Relaxed structures: Sc3PtNi2

Films of Sc3PtNi2 were cut with (110) or (101) faces. Each has the bulk's composition, and bare surfaces. Indices refer to the conventional cell of the ordered crystal (P4/mmm). On the cubic axes of the simpler crystal in which Ni and Pt aren't told apart, (110) is of the type {110} and (101) is of the type {310}. The in-plane lattice was held at the bulk's, and all atoms relaxed.

The (110) surface of Sc3PtNi2 (P4/mmm), 9.0 Å film, relaxed in r2SCAN:
24
Lattice="9.6037 0 0 0 4.5156 0 0 0 19.7151" pbc="T T F"
Sc 3.181 2.258 6.398
Sc 6.422 2.258 6.398
Sc 0 2.258 6.535
Pt 4.802 0 6.623
Ni 1.573 0 6.804
Ni 8.031 0 6.804
Ni 1.617 2.258 8.611
Ni 7.987 2.258 8.611
Sc 3.139 0 8.747
Sc 6.465 0 8.747
Pt 4.802 2.258 8.686
Sc 0 0 8.796
Sc 0 2.258 10.919
Pt 4.802 0 11.029
Sc 3.139 2.258 10.968
Sc 6.465 2.258 10.968
Ni 1.617 0 11.104
Ni 7.987 0 11.104
Ni 1.573 2.258 12.911
Ni 8.031 2.258 12.911
Pt 4.802 2.258 13.092
Sc 0 0 13.18
Sc 3.181 0 13.317
Sc 6.422 0 13.317

The (110) surface of Sc3PtNi2 (P4/mmm), 9.0 Å film, relaxed in PBEsol:
24
Lattice="9.547 0 0 0 4.4768 0 0 0 19.7151" pbc="T T F"
Sc 3.164 2.238 6.417
Sc 6.383 2.238 6.417
Sc 0 2.238 6.548
Pt 4.773 0 6.659
Ni 1.565 0 6.824
Ni 7.982 0 6.824
Ni 1.607 2.238 8.594
Ni 7.94 2.238 8.594
Pt 4.773 2.238 8.694
Sc 0 0 8.805
Sc 3.113 0 8.762
Sc 6.434 0 8.762
Sc 0 2.238 10.91
Pt 4.773 0 11.021
Sc 3.113 2.238 10.953
Sc 6.434 2.238 10.953
Ni 1.607 0 11.121
Ni 7.94 0 11.121
Ni 1.565 2.238 12.891
Ni 7.982 2.238 12.891
Pt 4.773 2.238 13.056
Sc 0 0 13.167
Sc 3.164 0 13.298
Sc 6.383 0 13.298

The (101) surface of Sc3PtNi2 (P4/mmm), 12.0 Å film, relaxed in r2SCAN:
24
Lattice="10.1206 0 0 0 3.193 0 0 0 24.0338" pbc="T T F"
Sc 5.999 0 6.562
Ni 1.043 1.597 6.824
Sc 9.159 0 7.434
Pt 4.181 1.597 7.613
Ni 7.14 1.597 8.318
Sc 2.048 0 8.461
Ni 10.094 1.597 9.383
Sc 5.178 0 9.577
Sc 8.114 0 10.446
Pt 3.052 1.597 10.57
Sc 0.918 0 11.446
Ni 6.191 1.597 11.585
Ni 9.037 1.597 12.449
Sc 4.191 0 12.588
Pt 2.057 1.597 13.464
Sc 7.115 0 13.588
Sc 10.05 0 14.457
Ni 5.135 1.597 14.65
Sc 3.06 0 15.573
Ni 8.089 1.597 15.716
Pt 0.927 1.597 16.421
Sc 6.07 0 16.6
Ni 4.066 1.597 17.21
Sc 9.229 0 17.471

The (101) surface of Sc3PtNi2 (P4/mmm), 12.0 Å film, relaxed in PBEsol:
24
Lattice="10.0581 0 0 0 3.1656 0 0 0 24.0338" pbc="T T F"
Sc 5.96 0 6.597
Ni 1.014 1.583 6.87
Sc 9.091 0 7.476
Pt 4.147 1.583 7.65
Ni 7.073 1.583 8.359
Sc 2.025 0 8.491
Ni 10.023 1.583 9.415
Sc 5.145 0 9.598
Sc 8.059 0 10.459
Pt 3.03 1.583 10.584
Sc 0.905 0 11.45
Ni 6.154 1.583 11.591
Ni 8.981 1.583 12.443
Sc 4.171 0 12.584
Pt 2.047 1.583 13.45
Sc 7.075 0 13.575
Sc 9.99 0 14.436
Ni 5.112 1.583 14.618
Sc 3.052 0 15.543
Ni 8.062 1.583 15.675
Pt 0.93 1.583 16.383
Sc 6.043 0 16.558
Ni 4.063 1.583 17.164
Sc 9.175 0 17.437
